Relaxed structures: Ag3CuCo2Sn2

In Ag3CuCo2Sn2, one Cu atom in 4 was replaced by Zn or Pt. All runs used one cell of 32 atoms, in which the atoms and the lattice relaxed.

Ag3CuCo2Sn2 (R-3m), spin-polarized, relaxed in PBEsol:
{"group": "R-3m", "cell": {"a": 4.395, "c": 21.922}, "sites": [["Ag", "3a", 0, 0, 0], ["Ag", "6c", 0, 0, 0.1305], ["Co", "6c", 0, 0, 0.3862], ["Cu", "3b", 0, 0, 0.5], ["Sn", "6c", 0, 0, 0.2652]]}

Ag3CuCo2Sn2 (R-3m), spin-polarized, relaxed in HSEsol (doubtful):
{"group": "R-3m", "cell": {"a": 4.525, "c": 22.061}, "sites": [["Ag", "3a", 0, 0, 0], ["Ag", "6c", 0, 0, 0.1291], ["Co", "6c", 0, 0, 0.382], ["Cu", "3b", 0, 0, 0.5], ["Sn", "6c", 0, 0, 0.2572]]}

Ag3CuCo2Sn2 (R-3m), spin-polarized, relaxed in HSE06 (doubtful):
{"group": "R-3m", "cell": {"a": 4.591, "c": 22.421}, "sites": [["Ag", "3a", 0, 0, 0], ["Ag", "6c", 0, 0, 0.1292], ["Co", "6c", 0, 0, 0.3815], ["Cu", "3b", 0, 0, 0.5], ["Sn", "6c", 0, 0, 0.2568]]}

Zn substituting for Cu in Ag3CuCo2Sn2 (R-3m), 1 in 4, spin-polarized, relaxed in PBEsol:
{"group": "R-3m", "cell": {"a": 8.803, "c": 21.98}, "sites": [["Ag", "3b", 0, 0, 0.5], ["Ag", "6c", 0, 0, 0.3692], ["Ag", "9d", 0, 0.5, 0.5], ["Ag", "18h", 0.0036, 0.5018, 0.3699], ["Co", "6c", 0, 0, 0.1103], ["Co", "18h", 0.0003, 0.5001, 0.1129], ["Cu", "9e", 0, 0.5, 0], ["Sn", "6c", 0, 0, 0.2327], ["Sn", "18h", 0.0011, 0.5006, 0.2338], ["Zn", "3a", 0, 0, 0]]}

Zn substituting for Cu in Ag3CuCo2Sn2 (R-3m), 1 in 4, spin-polarized, relaxed in HSEsol (doubtful):
{"group": "R-3m", "cell": {"a": 9.074, "c": 22.073}, "sites": [["Ag", "3b", 0, 0, 0.5], ["Ag", "6c", 0, 0, 0.3704], ["Ag", "9d", 0, 0.5, 0.5], ["Ag", "18h", 0.0022, 0.5011, 0.3712], ["Co", "6c", 0, 0, 0.118], ["Co", "18h", 0.0012, 0.5006, 0.882], ["Cu", "9e", 0, 0.5, 0], ["Sn", "6c", 0, 0, 0.2423], ["Sn", "18h", 0.0022, 0.5011, 0.2424], ["Zn", "3a", 0, 0, 0]]}

Zn substituting for Cu in Ag3CuCo2Sn2 (R-3m), 1 in 4, spin-polarized, relaxed in HSE06 (doubtful):
{"group": "R-3m", "cell": {"a": 9.213, "c": 22.43}, "sites": [["Ag", "3b", 0, 0, 0.5], ["Ag", "6c", 0, 0, 0.3701], ["Ag", "9d", 0, 0.5, 0.5], ["Ag", "18h", 0.0024, 0.5012, 0.3712], ["Co", "6c", 0, 0, 0.1184], ["Co", "18h", 0.0013, 0.5007, 0.8818], ["Cu", "9e", 0, 0.5, 0], ["Sn", "6c", 0, 0, 0.2426], ["Sn", "18h", 0.0025, 0.5012, 0.2427], ["Zn", "3a", 0, 0, 0]]}

Pt substituting for Cu in Ag3CuCo2Sn2 (R-3m), 1 in 4, spin-polarized, relaxed in PBEsol:
{"group": "R-3m", "cell": {"a": 8.82, "c": 21.983}, "sites": [["Ag", "3a", 0, 0, 0], ["Ag", "6c", 0, 0, 0.1294], ["Ag", "9e", 0, 0.5, 0], ["Ag", "18h", 0.0106, 0.5053, 0.8703], ["Co", "6c", 0, 0, 0.384], ["Co", "18h", 0.0013, 0.5006, 0.6144], ["Cu", "9d", 0, 0.5, 0.5], ["Pt", "3b", 0, 0, 0.5], ["Sn", "6c", 0, 0, 0.2651], ["Sn", "18h", 0.0004, 0.5002, 0.2645]]}

Pt substituting for Cu in Ag3CuCo2Sn2 (R-3m), 1 in 4, spin-polarized, relaxed in HSEsol (doubtful):
{"group": "R-3m", "cell": {"a": 9.073, "c": 22.002}, "sites": [["Ag", "3b", 0, 0, 0.5], ["Ag", "6c", 0, 0, 0.3704], ["Ag", "9d", 0, 0.5, 0.5], ["Ag", "18h", 0.0091, 0.5046, 0.3714], ["Co", "6c", 0, 0, 0.1174], ["Co", "18h", 0.0015, 0.5008, 0.1183], ["Cu", "9e", 0, 0.5, 0], ["Pt", "3a", 0, 0, 0], ["Sn", "6c", 0, 0, 0.2408], ["Sn", "18h", 0.0013, 0.5007, 0.7567]]}

Pt substituting for Cu in Ag3CuCo2Sn2 (R-3m), 1 in 4, spin-polarized, relaxed in HSE06 (doubtful):
{"group": "R-3m", "cell": {"a": 9.203, "c": 22.37}, "sites": [["Ag", "3b", 0, 0, 0.5], ["Ag", "6c", 0, 0, 0.3702], ["Ag", "9d", 0, 0.5, 0.5], ["Ag", "18h", 0.0085, 0.5043, 0.3714], ["Co", "6c", 0, 0, 0.1173], ["Co", "18h", 0.0015, 0.5008, 0.1186], ["Cu", "9e", 0, 0.5, 0], ["Pt", "3a", 0, 0, 0], ["Sn", "6c", 0, 0, 0.2411], ["Sn", "18h", 0.0013, 0.5006, 0.7563]]}
